Relaxed structures: Ta3W4N7

The amount of Sn in Ta3W4N7 was varied, by putting it in place of one W atom (site 1 of 2) in cells of 42 and 14 atoms. In each cell the atoms and the lattice relaxed.

Ta3W4N7 (P-6m2), relaxed in PBEsol:
{"group": "P-6m2", "cell": {"a": 2.882, "c": 20.036}, "sites": [["N", "1e", "2/3", "1/3", 0], ["N", "2i", "2/3", "1/3", 0.1419], ["N", "2i", "2/3", "1/3", 0.2869], ["N", "2i", "2/3", "1/3", 0.4277], ["Ta", "1b", 0, 0, 0.5], ["Ta", "2g", 0, 0, 0.2139], ["W", "2g", 0, 0, 0.0706], ["W", "2g", 0, 0, 0.357]]}

Ta3W4N7 (P-6m2), relaxed in HSE06:
{"group": "P-6m2", "cell": {"a": 2.885, "c": 20.011}, "sites": [["N", "1e", "2/3", "1/3", 0], ["N", "2i", "2/3", "1/3", 0.1415], ["N", "2i", "2/3", "1/3", 0.2865], ["N", "2i", "2/3", "1/3", 0.4276], ["Ta", "1b", 0, 0, 0.5], ["Ta", "2g", 0, 0, 0.2136], ["W", "2g", 0, 0, 0.0702], ["W", "2g", 0, 0, 0.3568]]}

Sn substituting for W (site 1 of 2) in Ta3W4N7 (P-6m2), 8.33% Sn, relaxed in r2SCAN:
{"group": "P31m", "cell": {"a": 5.0, "c": 21.568}, "sites": [["N", "3c", 0, 0.3282, 0.9595], ["N", "3c", 0, 0.3323, 0.3063], ["N", "3c", 0, 0.333, 0.4364], ["N", "3c", 0, 0.3334, 0.5714], ["N", "3c", 0, 0.3335, 0.7022], ["N", "3c", 0, 0.3343, 0.8372], ["N", "3c", 0, 0.3473, 0.1741], ["Sn", "1a", 0, 0, 0.0521], ["Ta", "1a", 0, 0, 0.2334], ["Ta", "1a", 0, 0, 0.5041], ["Ta", "1a", 0, 0, 0.7705], ["Ta", "2b", "1/3", "2/3", 0.2376], ["Ta", "2b", "1/3", "2/3", 0.5039], ["Ta", "2b", "1/3", "2/3", 0.771], ["W", "1a", 0, 0, 0.3701], ["W", "1a", 0, 0, 0.6373], ["W", "1a", 0, 0, 0.9024], ["W", "2b", "1/3", "2/3", 0.1081], ["W", "2b", "1/3", "2/3", 0.3708], ["W", "2b", "1/3", "2/3", 0.6374], ["W", "2b", "1/3", "2/3", 0.9056]]}

Sn substituting for W (site 1 of 2) in Ta3W4N7 (P-6m2), 8.33% Sn, relaxed in PBEsol:
{"group": "P31m", "cell": {"a": 4.98, "c": 21.394}, "sites": [["N", "3c", 0, 0.3292, 0.9613], ["N", "3c", 0, 0.3322, 0.3051], ["N", "3c", 0, 0.333, 0.4359], ["N", "3c", 0, 0.3333, 0.5715], ["N", "3c", 0, 0.3335, 0.7029], ["N", "3c", 0, 0.3343, 0.8384], ["N", "3c", 0, 0.3471, 0.1724], ["Sn", "1a", 0, 0, 0.0528], ["Ta", "1a", 0, 0, 0.2323], ["Ta", "1a", 0, 0, 0.5039], ["Ta", "1a", 0, 0, 0.7713], ["Ta", "2b", "1/3", "2/3", 0.2366], ["Ta", "2b", "1/3", "2/3", 0.5037], ["Ta", "2b", "1/3", "2/3", 0.7718], ["W", "1a", 0, 0, 0.3695], ["W", "1a", 0, 0, 0.6377], ["W", "1a", 0, 0, 0.9037], ["W", "2b", "1/3", "2/3", 0.1065], ["W", "2b", "1/3", "2/3", 0.3701], ["W", "2b", "1/3", "2/3", 0.6377], ["W", "2b", "1/3", "2/3", 0.9068]]}

Sn substituting for W (site 1 of 2) in Ta3W4N7 (P-6m2), 8.33% Sn, relaxed in HSE06:
{"group": "P31m", "cell": {"a": 4.982, "c": 21.485}, "sites": [["N", "3c", 0, 0.3283, 0.9591], ["N", "3c", 0, 0.3324, 0.3067], ["N", "3c", 0, 0.333, 0.4365], ["N", "3c", 0, 0.3333, 0.5713], ["N", "3c", 0, 0.3335, 0.7019], ["N", "3c", 0, 0.3343, 0.837], ["N", "3c", 0, 0.3472, 0.1744], ["Sn", "1a", 0, 0, 0.0526], ["Ta", "1a", 0, 0, 0.2337], ["Ta", "1a", 0, 0, 0.5041], ["Ta", "1a", 0, 0, 0.7703], ["Ta", "2b", "1/3", "2/3", 0.2379], ["Ta", "2b", "1/3", "2/3", 0.504], ["Ta", "2b", "1/3", "2/3", 0.7708], ["W", "1a", 0, 0, 0.3703], ["W", "1a", 0, 0, 0.6371], ["W", "1a", 0, 0, 0.9021], ["W", "2b", "1/3", "2/3", 0.1085], ["W", "2b", "1/3", "2/3", 0.371], ["W", "2b", "1/3", "2/3", 0.6372], ["W", "2b", "1/3", "2/3", 0.9052]]}

Sn substituting for W (site 1 of 2) in Ta3W4N7 (P-6m2), 25% Sn, relaxed in r2SCAN:
14
Lattice="2.9309 0 0 -1.4654 2.5382 0 0 0 21.1301" pbc="T T T"
N 1.347 0.793 0.743
W 1.347 2.486 1.939
N 1.347 0.793 3.352
Ta 1.347 2.486 4.794
N 1.347 0.793 6.247
W 1.347 2.486 7.643
N 1.347 0.793 9.063
Ta 1.347 2.486 10.492
N 1.347 0.793 11.928
W 1.347 2.486 13.354
N 1.347 0.793 14.7
Ta 1.347 2.486 16.225
N 1.347 0.793 17.438
Sn 1.347 0.793 19.602

Sn substituting for W (site 1 of 2) in Ta3W4N7 (P-6m2), 25% Sn, relaxed in PBEsol:
14
Lattice="2.9187 0 0 -1.4594 2.5277 0 0 0 21.0611" pbc="T T T"
N 1.341 0.79 0.749
W 1.341 2.475 1.943
N 1.341 0.79 3.35
Ta 1.341 2.475 4.785
N 1.341 0.79 6.231
W 1.341 2.475 7.62
N 1.341 0.79 9.033
Ta 1.341 2.475 10.456
N 1.341 0.79 11.885
W 1.341 2.475 13.303
N 1.341 0.79 14.648
Ta 1.341 2.475 16.159
N 1.341 0.79 17.371
Sn 1.341 0.79 19.538

Sn substituting for W (site 1 of 2) in Ta3W4N7 (P-6m2), 25% Sn, relaxed in HSE06:
14
Lattice="2.9186 0 0 -1.4593 2.5276 0 0 0 21.0593" pbc="T T T"
N 1.341 0.79 0.744
W 1.341 2.475 1.934
N 1.341 0.79 3.338
Ta 1.341 2.475 4.779
N 1.341 0.79 6.229
W 1.341 2.475 7.617
N 1.341 0.79 9.034
Ta 1.341 2.475 10.455
N 1.341 0.79 11.889
W 1.341 2.475 13.309
N 1.341 0.79 14.648
Ta 1.341 2.475 16.17
N 1.341 0.79 17.382
Sn 1.341 0.79 19.53
